Cubic IrRhZnAl from first principles

The starting structure is a calculated one from the Alexandria database (agm001367758).

Method
Structure relaxed by r2SCAN in our DFT code. Also run on that structure: the hybrid HSE06 (our DFT code). Relaxed separately: PBEsol (VASP) and the machine-learned potential PET-OMAD-S.

Computing times, on virtual CPUs of a shared AMD EPYC server
Method | k-points | One run
r2SCAN (our DFT code) | 12×12×12 | 33 s on 1 CPU
r2SCAN (GPAW) | 12×12×12 | not given
PBEsol (VASP) | 12×12×12 | not given
OFR2 (VASP) | 12×12×12 | not given
r2SCAN+SOC (our DFT code) | 12×12×12 | 55 s on 1 CPU
HSE06 (our DFT code) | 11×11×11 | 42 s on 6 CPUs
PET-OMAD-S | n/a | under 1 s on 1 CPU
PBEsol+DMFT (w2dynamics) | 10×10×10 | not given
One run is the wall time to compute the 4-atom cell from scratch, at fixed geometry with those k-points, plus any analysis of its bands, orbitals and charges, which differs between methods. DMFT's k-points and times are for primitive cells, which can have fewer atoms, and one run covers its bands and all the iterations of its loop.

The Fermi velocity is from interpolated bands, which at times puts it 10 to 20% too low. HSE06 tends to make a metal's bands too wide and its moments too large, so a GGA is often nearer to measurement. The density of states is a broadened average over interpolated bands, and can be 20% or more from the value at the Fermi level itself.

Structure
The crystal is cubic (F-43m). Its primitive cell in extended XYZ format, in Å:
4
Lattice="0 2.9872 2.9872 2.9872 0 2.9872 2.9872 2.9872 0" pbc="T T T"
Al 1.494 1.494 1.494
Zn 4.481 4.481 4.481
Rh 0 0 0
Ir 2.987 2.987 2.987

Properties
Property | r2SCAN | HSE06 | PBEsol | PET-OMAD-S
Formation energy (eV/atom) | −0.768 | n/a | −0.688 | −0.686
Volume per atom (Å³) | 13.33 | n/a | 13.25 | 13.22
Bulk modulus (GPa) | n/a | n/a | 228 | 209
Density of states at E_F (states/eV per atom) | 0.24 | 0.20 | 0.26 | n/a
Shear modulus (GPa) | n/a | n/a | 114 | 100
Debye temperature from elasticity (K) | n/a | n/a | 429 | 403
Highest phonon at Γ (cm⁻¹) | n/a | n/a | 314 | 311
Mean Fermi velocity (10⁵ m/s) | 9.5 | 11.4 | 8.9 | n/a

It has no band gap in r2SCAN, and the states at the Fermi level are mainly Ir d and Rh d. It has none in HSE06 either. Dynamical mean-field theory (PBEsol+DMFT in w2dynamics; U = 4.5 eV and J = 0.67 eV on Rh d) describes the paramagnet at 600 K. Such results depend on U and J. The paramagnet is a Fermi liquid. It has a mass enhancement of 1.0 and no large unscreened d moment.

Stability
At 0 K, PBEsol finds no imaginary vibration at the zone centre.